Relaxed structures: In5AlN5As

In In5AlN5As, one In atom in 10 (site 3 of 5) was replaced by Zn, Ga or Cd. All runs used one cell of 24 atoms, in which the atoms and the lattice relaxed.

In5AlN5As (P1), relaxed in r2SCAN:
24
Lattice="0.0003 7.0705 0.0002 2.0842 3.5352 -5.8901 -7.3228 -1.7681 -5.9005" pbc="T T T"
N -5.23 1.767 -9.562
N -5.23 5.302 -9.562
In -3.145 1.768 -8.825
In -3.145 5.303 -8.825
As -6.164 -0.002 -6.636
N -2.843 1.768 -6.601
As -6.164 3.533 -6.635
N -2.843 5.303 -6.601
N -0.307 3.535 -6.521
N -0.307 7.071 -6.52
Al -1.099 1.768 -5.915
Al -1.099 5.303 -5.915
In -3.773 3.536 -5.756
In 1.708 3.534 -5.759
In -3.773 7.071 -5.756
In 1.708 7.069 -5.758
N -1.121 1.767 -3.946
N -1.121 5.303 -3.946
N -4.135 0 -3.617
N -4.135 3.535 -3.617
In 0.95 5.303 -3.207
In 0.95 8.838 -3.207
In -2.088 0 -2.922
In -2.088 3.535 -2.922

In5AlN5As (P1), relaxed in PBEsol:
24
Lattice="-0.0003 7.03 -0.0009 2.0863 3.5156 -5.8818 -7.3158 -1.7565 -5.8861" pbc="T T T"
N -5.223 1.759 -9.538
N -5.223 5.274 -9.539
In -3.142 1.759 -8.812
In -3.142 5.274 -8.812
As -6.146 0 -6.62
N -2.839 1.759 -6.597
As -6.146 3.515 -6.621
N -2.84 5.274 -6.597
N -0.302 3.516 -6.515
N -0.302 7.031 -6.515
Al -1.09 1.758 -5.908
Al -1.09 5.273 -5.908
In -3.759 3.516 -5.739
In 1.704 3.515 -5.746
In -3.759 7.031 -5.739
In 1.704 7.03 -5.747
N -1.124 1.758 -3.936
N -1.124 5.273 -3.936
N -4.131 0.001 -3.608
N -4.131 3.516 -3.609
In 0.94 5.273 -3.204
In 0.94 8.788 -3.205
In -2.086 0.001 -2.913
In -2.086 3.516 -2.913

In5AlN5As (P1), relaxed in r2SCAN+D3(BJ):
24
Lattice="0.0004 7.0436 0.0002 2.0749 3.5217 -5.8677 -7.3011 -1.7615 -5.8821" pbc="T T T"
N -5.217 1.76 -9.528
N -5.216 5.282 -9.528
In -3.142 1.761 -8.794
In -3.142 5.283 -8.794
As -6.142 -0.002 -6.614
N -2.836 1.761 -6.581
As -6.141 3.52 -6.613
N -2.836 5.283 -6.581
N -0.309 3.522 -6.499
N -0.309 7.044 -6.499
Al -1.096 1.761 -5.896
Al -1.096 5.283 -5.896
In -3.76 3.522 -5.734
In 1.7 3.521 -5.738
In -3.76 7.044 -5.734
In 1.7 7.042 -5.738
N -1.121 1.761 -3.933
N -1.121 5.283 -3.933
N -4.124 0 -3.604
N -4.124 3.522 -3.604
In 0.942 5.283 -3.195
In 0.942 8.804 -3.195
In -2.083 0 -2.909
In -2.083 3.522 -2.909

Zn substituting for In (site 3 of 5) in In5AlN5As (P1), 1 in 10, relaxed in r2SCAN:
24
Lattice="0.0002 6.8784 0.0002 2.1306 3.4391 -5.9034 -7.3241 -1.72 -5.8566" pbc="T T T"
N -5.196 1.717 -9.536
N -5.211 5.161 -9.539
In -3.101 5.175 -8.796
In -3.087 8.581 -8.79
As -6.115 0.021 -6.612
N -2.815 1.725 -6.583
As -6.076 3.417 -6.601
N -2.814 5.152 -6.585
N -0.247 3.438 -6.542
N -0.275 6.879 -6.545
Al -1.056 5.182 -5.916
Al -1.059 8.575 -5.917
In 1.732 3.427 -5.759
In 1.675 6.89 -5.771
In -3.724 6.877 -5.699
In -3.679 3.44 -5.626
N -1.144 1.759 -3.951
N -1.138 5.12 -3.948
N -4.135 0.001 -3.591
N -4.07 3.437 -3.535
In 0.899 5.15 -3.223
In 0.89 8.608 -3.23
Zn -2.105 3.439 -2.996
In -2.078 0 -2.922

Zn substituting for In (site 3 of 5) in In5AlN5As (P1), 1 in 10, relaxed in PBEsol:
24
Lattice="0 6.8535 0.0002 2.1177 3.4266 -5.8768 -7.3197 -1.7135 -5.8444" pbc="T T T"
N -5.204 1.711 -9.507
N -5.222 5.143 -9.504
In -3.121 5.156 -8.768
In -3.108 8.55 -8.762
As -6.1 0.029 -6.597
N -2.82 1.721 -6.567
As -6.052 3.397 -6.587
N -2.819 5.132 -6.569
N -0.277 6.854 -6.55
N -0.25 3.426 -6.524
Al -1.056 5.16 -5.899
Al -1.06 8.547 -5.9
In 1.728 3.411 -5.743
In -3.719 6.852 -5.678
In 1.661 6.868 -5.746
In -3.668 3.427 -5.594
N -1.16 1.76 -3.932
N -1.153 5.094 -3.928
N -4.138 0.001 -3.579
N -4.067 3.425 -3.513
In 0.871 1.725 -3.22
In 0.88 5.129 -3.212
Zn -2.112 3.427 -2.953
In -2.082 0 -2.913

Zn substituting for In (site 3 of 5) in In5AlN5As (P1), 1 in 10, relaxed in r2SCAN+D3(BJ):
24
Lattice="0.0001 6.8493 0.0002 2.1195 3.4245 -5.876 -7.3047 -1.7125 -5.836" pbc="T T T"
N -5.188 1.71 -9.499
N -5.204 5.14 -9.502
In -3.107 5.152 -8.759
In -3.093 8.545 -8.752
As -6.093 0.022 -6.588
N -2.809 1.719 -6.559
As -6.046 3.403 -6.577
N -2.807 5.129 -6.56
N -0.248 3.423 -6.518
N -0.274 6.85 -6.533
Al -1.054 5.158 -5.896
Al -1.057 8.54 -5.897
In 1.727 3.411 -5.739
In -3.713 6.848 -5.674
In 1.67 6.863 -5.749
In -3.661 3.425 -5.592
N -1.15 1.753 -3.937
N -1.142 5.097 -3.933
N -4.129 0.001 -3.576
N -4.061 3.422 -3.512
In 0.877 1.723 -3.218
In 0.887 5.127 -3.209
Zn -2.105 3.425 -2.956
In -2.077 0 -2.91

Ga substituting for In (site 3 of 5) in In5AlN5As (P1), 1 in 10, relaxed in r2SCAN:
24
Lattice="0.0006 7.0177 -0.0005 2.0563 3.5094 -5.836 -7.3037 -1.7547 -5.8742" pbc="T T T"
N -5.219 1.744 -9.488
N -5.262 5.272 -9.515
In -3.159 5.28 -8.765
In -3.137 8.759 -8.755
As -6.138 0 -6.599
N -2.842 1.754 -6.558
As -6.106 3.502 -6.578
N -2.841 5.266 -6.561
N -0.32 7.02 -6.566
N -0.315 3.508 -6.466
Al -1.107 1.766 -5.884
Al -1.104 5.254 -5.883
In -3.733 3.511 -5.691
In 1.697 3.501 -5.705
In -3.767 7.019 -5.716
In 1.662 7.021 -5.746
N -1.204 1.853 -3.874
N -1.188 5.166 -3.867
N -4.137 0.004 -3.594
N -3.99 3.507 -3.544
In 0.915 5.249 -3.167
In 0.889 8.787 -3.178
Ga -2.121 3.509 -2.981
In -2.103 0.001 -2.89

Ga substituting for In (site 3 of 5) in In5AlN5As (P1), 1 in 10, relaxed in PBEsol:
24
Lattice="0.0004 6.9823 -0.0013 2.0548 3.4924 -5.8239 -7.2982 -1.7449 -5.8611" pbc="T T T"
N -5.218 1.737 -9.465
N -5.26 5.247 -9.493
In -3.164 5.255 -8.749
In -3.142 8.715 -8.739
As -6.119 0.002 -6.587
As -6.086 3.483 -6.568
N -2.839 5.24 -6.554
N -0.316 6.985 -6.571
N -2.84 1.746 -6.55
N -0.31 3.491 -6.457
Al -1.1 1.757 -5.873
Al -1.096 5.229 -5.872
In -3.719 3.494 -5.669
In 1.694 3.483 -5.693
In -3.754 6.984 -5.697
In 1.657 6.988 -5.734
N -1.21 1.844 -3.863
N -1.194 5.141 -3.856
N -4.136 0.004 -3.583
N -3.992 3.49 -3.531
In 0.902 5.224 -3.166
In 0.876 8.743 -3.177
Ga -2.121 3.492 -2.957
In -2.102 0.001 -2.883

Ga substituting for In (site 3 of 5) in In5AlN5As (P1), 1 in 10, relaxed in r2SCAN+D3(BJ):
24
Lattice="0.0007 6.9924 -0.0006 2.0445 3.4969 -5.8096 -7.2857 -1.7484 -5.8559" pbc="T T T"
N -5.212 1.738 -9.453
N -5.255 5.253 -9.481
In -3.164 5.261 -8.731
In -3.141 8.727 -8.721
As -6.117 0 -6.577
As -6.082 3.488 -6.557
N -0.322 6.995 -6.551
N -2.837 1.748 -6.534
N -2.835 5.247 -6.537
N -0.318 3.496 -6.44
Al -1.107 1.761 -5.861
Al -1.103 5.234 -5.861
In -3.721 3.498 -5.664
In 1.689 3.487 -5.683
In -3.756 6.994 -5.693
In 1.653 6.997 -5.725
N -1.208 1.847 -3.859
N -1.191 5.147 -3.852
N -4.13 0.004 -3.579
N -3.983 3.495 -3.526
In 0.904 5.23 -3.154
In 0.877 8.755 -3.166
Ga -2.12 3.496 -2.956
In -2.1 0.001 -2.879

Cd substituting for In (site 3 of 5) in In5AlN5As (P1), 1 in 10, relaxed in r2SCAN:
24
Lattice="-0.0002 6.9231 0.0004 2.1571 3.4612 -5.954 -7.3458 -1.7309 -5.8818" pbc="T T T"
N -5.209 1.738 -9.604
N -5.195 5.183 -9.58
In -3.097 1.731 -8.858
In -3.097 5.193 -8.857
As -6.125 3.44 -6.65
As -6.143 0.02 -6.643
N -2.814 1.739 -6.625
N -0.235 3.462 -6.602
N -2.815 5.185 -6.627
N -0.258 6.923 -6.525
Al -1.05 5.218 -5.956
Al -1.048 8.628 -5.954
In 1.744 3.452 -5.807
In 1.712 6.932 -5.78
In -3.71 3.463 -5.682
In -3.731 6.922 -5.74
N -1.065 1.689 -4.018
N -1.08 5.234 -4.023
N -4.134 0 -3.615
N -4.222 3.463 -3.616
In 0.924 5.19 -3.256
In 0.945 8.654 -3.254
In -2.064 6.924 -2.96
Cd -2.076 3.461 -2.889

Cd substituting for In (site 3 of 5) in In5AlN5As (P1), 1 in 10, relaxed in PBEsol:
24
Lattice="-0.0003 6.8961 0.0004 2.1478 3.4477 -5.9315 -7.3388 -1.724 -5.8684" pbc="T T T"
N -5.21 1.731 -9.575
N -5.199 5.162 -9.543
In -3.108 1.725 -8.833
In -3.107 5.172 -8.831
As -6.127 0.03 -6.624
N -2.817 1.733 -6.613
As -6.106 3.417 -6.632
N -0.235 3.448 -6.585
N -2.818 5.163 -6.614
N -0.26 6.896 -6.517
Al -1.048 5.194 -5.941
Al -1.047 8.598 -5.939
In 1.742 3.437 -5.791
In 1.698 6.906 -5.754
In -3.702 3.449 -5.66
In -3.722 6.895 -5.721
N -1.076 1.688 -3.999
N -1.092 5.207 -4.005
N -4.132 0 -3.604
N -4.212 3.449 -3.599
In 0.909 5.167 -3.244
In 0.93 8.622 -3.241
Cd -2.077 3.447 -2.88
In -2.066 6.897 -2.947

Cd substituting for In (site 3 of 5) in In5AlN5As (P1), 1 in 10, relaxed in r2SCAN+D3(BJ):
24
Lattice="-0.0003 6.8924 0.0004 2.1497 3.4458 -5.9329 -7.3223 -1.7232 -5.8615" pbc="T T T"
N -5.193 1.731 -9.571
N -5.18 5.159 -9.545
In -3.093 1.724 -8.825
In -3.092 5.169 -8.824
As -6.118 0.022 -6.619
N -2.805 1.731 -6.605
As -6.099 3.424 -6.627
N -0.233 3.446 -6.582
N -2.806 5.161 -6.607
N -0.256 6.892 -6.506
Al -1.045 5.193 -5.938
Al -1.044 8.591 -5.937
In 1.741 3.436 -5.789
In 1.708 6.901 -5.76
In -3.694 3.448 -5.657
In -3.716 6.891 -5.717
N -1.066 1.682 -4.006
N -1.081 5.209 -4.011
N -4.122 0 -3.601
N -4.208 3.448 -3.6
In 0.916 5.166 -3.244
In 0.937 8.616 -3.242
Cd -2.069 3.445 -2.874
In -2.059 6.893 -2.946
